Relaxed structures: InGa2PAs2

The amount of S in InGa2PAs2 was varied, by putting it in place of one As atom in cells of 30 and 12 atoms. In each cell the atoms and the lattice relaxed.

S substituting for As in InGa2PAs2 (Imm2), 10% S, relaxed in r2SCAN (VASP):
30
Lattice="-6.097 6.0799 -2.8728 6.0966 6.0811 2.876 8.1441 -0.0017 -5.7808" pbc="T T T"
Ga 4.079 4.086 -5.751
Ga 8.147 8.08 -5.761
Ga 8.16 4.08 -5.746
Ga 4.067 8.069 -5.742
P -0.023 6.083 -4.487
P 4.068 6.064 -4.467
P 8.15 6.091 -4.482
As 8.13 2.111 -4.275
As 8.145 10.026 -4.254
S 4.069 2.128 -4.24
As 4.069 10.036 -4.247
In 2.021 6.099 -2.96
In 6.114 6.082 -2.959
In 10.186 6.051 -2.963
Ga 6.121 2.01 -2.85
In -2.037 6.075 -2.923
Ga 2.028 10.149 -2.868
Ga 6.108 10.163 -2.866
Ga 2.023 2.009 -2.84
As 2.043 3.98 -1.382
As 6.077 3.971 -1.383
As -2.044 8.196 -1.358
As 2.038 8.201 -1.371
As 6.116 8.201 -1.386
As -2.027 3.947 -1.346
Ga 4.056 4.081 0.038
Ga 4.076 8.082 0.024
P 4.079 6.091 1.3
P 8.149 6.077 1.261
In 6.126 6.073 2.815

S substituting for As in InGa2PAs2 (Imm2), 10% S, relaxed in PBEsol (VASP):
30
Lattice="-6.09 6.0587 -2.869 6.0908 6.0603 2.8707 8.13 -0.0002 -5.7598" pbc="T T T"
Ga 4.073 4.069 -5.732
Ga 8.151 4.069 -5.725
Ga 4.057 8.036 -5.727
Ga 8.134 8.051 -5.742
P -0.031 6.063 -4.471
P 8.137 6.071 -4.462
P 4.06 6.042 -4.447
As 8.116 2.103 -4.257
S 4.061 2.116 -4.23
As 4.063 10 -4.233
As 8.136 9.995 -4.24
In 2.011 6.083 -2.956
In 6.103 6.062 -2.95
In 10.168 6.033 -2.948
In -2.04 6.052 -2.917
Ga 2.023 10.113 -2.863
Ga 6.101 10.133 -2.859
Ga 2.023 2.003 -2.833
Ga 6.101 2.003 -2.844
As 2.044 3.973 -1.379
As 6.066 3.963 -1.373
As -2.041 8.166 -1.356
As 2.039 8.172 -1.364
As 6.112 8.173 -1.382
As -2.02 3.934 -1.341
Ga 4.05 4.073 0.044
Ga 4.078 8.052 0.024
P 4.075 6.073 1.306
P 8.142 6.055 1.261
In 6.122 6.053 2.806

S substituting for As in InGa2PAs2 (Imm2), 25% S, relaxed in r2SCAN (VASP):
12
Lattice="2.0571 -6.0645 2.8556 -2.0591 -6.0746 -2.8754 4.1217 -0.0087 -5.7349" pbc="T T T"
Ga 4.11 -8.067 -5.711
Ga 4.105 -4.071 -5.746
P 4.13 -6.054 -4.462
P -0.01 -6.082 -4.437
As 4.119 -10.032 -4.25
As 4.128 -2.143 -4.222
In 2.069 -6.079 -2.952
Ga 2.084 -10.142 -2.867
Ga 2.067 -2.006 -2.853
S 2.06 -3.95 -1.354
As 2.047 -8.192 -1.349
In 2.048 -6.071 2.805

S substituting for As in InGa2PAs2 (Imm2), 25% S, relaxed in PBEsol (VASP):
12
Lattice="2.042 -6.0658 2.8535 -2.0426 -6.0719 -2.8658 4.0986 -0.0056 -5.7292" pbc="T T T"
Ga 4.088 -8.054 -5.697
Ga 4.087 -4.069 -5.732
P 4.109 -6.047 -4.454
P -0.007 -6.083 -4.43
As 4.094 -10.026 -4.248
As 4.105 -2.136 -4.222
Ga 2.066 -10.149 -2.855
In 2.061 -6.074 -2.94
Ga 2.058 -2.012 -2.845
S 2.046 -3.952 -1.353
As 2.031 -8.19 -1.35
In 2.036 -6.071 2.805
